Computed properties of ReFe2Al (F-43m)

ReFe2Al was built from MnFe2Al (F-43m) by replacing Mn by Re.

Method
VASP relaxed the cell in r2SCAN, with PBE PAW potentials (Al, Fe, Re), a 500 eV cutoff, Gaussian smearing of 0.1 eV. A copy was also relaxed with PBEsol (VASP) and the machine-learned potential SevenNet-0.

Computing times, on virtual CPUs of a shared Intel Xeon server
Method | k-points | One run
r2SCAN (VASP) | 12×12×12 | not given
r2SCAN (GPAW) | 12×12×12 | 2.5 min on 4 CPUs
PBEsol (VASP) | 12×12×12 | not given
r2SCAN+SOC (VASP) | 12×12×12 | not given
SCAN (VASP) | 12×12×12 | not given
r2SCAN-L (VASP) | 12×12×12 | not given
SevenNet-0 | n/a | under 1 s on 1 CPU
PBEsol+DMFT (w2dynamics) | 18×18×18 | not given
One run is the wall time to compute the 4-atom cell from scratch, at fixed geometry with those k-points, plus any analysis of its bands, orbitals and charges, which differs between methods. DMFT's k-points and times are for primitive cells, which can have fewer atoms, and one run covers its bands and all the iterations of its loop.

r2SCAN tends to overstate a metal's moments. The density of states is a broadened average over interpolated bands, and can be 20% or more from the value at the Fermi level itself. Bulk ReFe2Al was computed with parallel spins. At its relaxed geometry under PBEsol, one antiparallel start ends within 15 meV per magnetic atom, so the true order is left open. That test may not hold for r2SCAN, which finds much larger moments.

Structure
{"space_group": "F-43m (No. 216)", "abc_angstrom": [5.909, 5.909, 5.909], "angles": [90, 90, 90], "sites": [["Al", "4d", 0.25, 0.25, 0.75], ["Re", "4b", 0, 0, 0.5], ["Fe", "4a", 0, 0, 0], ["Fe", "4c", 0.25, 0.25, 0.25]]}

Stability
At 0 K, PBEsol finds no imaginary vibration at the zone centre, though SevenNet-0 finds it unstable, with imaginary vibration in a supercell of 32 atoms (down to 59i cm⁻¹).

Properties
Property | r2SCAN | PBEsol | SevenNet-0
Formation energy (eV/atom) | −0.003 | −0.034 | −0.127
Spin moment per atom (μB) | 1.21 | 0.70 | n/a
Volume per atom (Å³) | 12.89 | 12.22 | 12.92
Bulk modulus (GPa) | 192 | 226 | 200
Density of states at E_F (states/eV per atom) | 0.95 | 0.91 | n/a
Shear modulus (GPa) | 60 | 83 | 25

It has no band gap in r2SCAN, and the states at the Fermi level are mainly Fe d and Re d. Dynamical mean-field theory (PBEsol+DMFT in w2dynamics; U = 6.6 eV and J = 0.82 eV on Fe d) describes the paramagnet at 600 K. Such results depend on U and J. The paramagnet is a bad metal, in which d electrons of Fe scatter too strongly to form quasiparticles, so it has no mass enhancement. It has unscreened d moments of up to 2.1 μB.